Tetragonal Zr8NbMoGa6 from first principles

Zr8NbMoGa6 was modelled from Zr4NbGa3 (I4/mcm) by replacing 50% of the Nb by Mo in an ordered pattern.

Method
Structure relaxed by r2SCAN in a DFT program. Relaxed separately: the hybrid HSE06 and PBEsol.

Computing times, on virtual CPUs of a shared AMD EPYC server
Method | k-points | One run
r2SCAN | 7×7×7 | 4.5 min on 1 CPU
PBEsol | 7×7×7 | 4 min on 1 CPU
r2SCAN+SOC | 7×7×7 | 2.8 min on 4 CPUs
HSE06 | 7×7×7 | 1.9 min on 16 CPUs
One run is the wall time to compute the 16-atom cell from scratch, at fixed geometry with those k-points, plus any analysis of its bands, orbitals and charges, which differs between methods.

HSE06 tends to make a metal's bands too wide and its moments too large, so a GGA is often nearer to measurement. The density of states is a broadened average over interpolated bands, and can be 20% or more from the value at the Fermi level itself. The k-mesh alone can make changes of about 3% in the density of states, so its trend here is hardly resolved.

Structure
The crystal is tetragonal (I-42m). Its primitive cell in fractional coordinates:
a, b, c = 8.029, 8.029, 8.029 Å; α, β, γ = 96.23°, 96.23°, 141.55°
Ga 0.75 0.75 0
Ga 0.25 0.25 0
Ga 0.1628 0.6628 0.8134
Ga 0.8494 0.3494 0.1866
Ga 0.6506 0.8372 0.5
Ga 0.3372 0.1506 0.5
Zr 0.7201 0.5808 0.3019
Zr 0.279 0.4183 0.6981
Zr 0.5817 0.2799 0.8607
Zr 0.4192 0.721 0.1393
Zr 0.7799 0.0817 0.8607
Zr 0.221 0.9192 0.1393
Zr 0.9183 0.779 0.6981
Zr 0.0808 0.2201 0.3019
Mo 0.25 0.75 0.5
Nb 0.75 0.25 0.5

Stability
At 0 K, PBEsol finds no imaginary vibration at the zone centre. Its r2SCAN energy of mixing from Zr4NbGa3 and Zr4MoGa3 in the I4/mcm structure is −3 meV/atom.

Properties
Property | Method and value
Formation energy (eV/atom) | r2SCAN gives −0.560, HSE06 gives −0.547, PBEsol gives −0.538
Volume per atom (Å³) | r2SCAN gives 18.99, HSE06 gives 18.96, PBEsol gives 18.45
Bulk modulus (GPa) | r2SCAN gives 128, PBEsol gives 132
Density of states within 0.4 eV of E_F (states/eV per atom) | r2SCAN gives 0.89, HSE06 gives 0.74, PBEsol gives 0.93

It has no band gap in r2SCAN, and the states at the Fermi level are mainly Zr d. It has none in HSE06 either.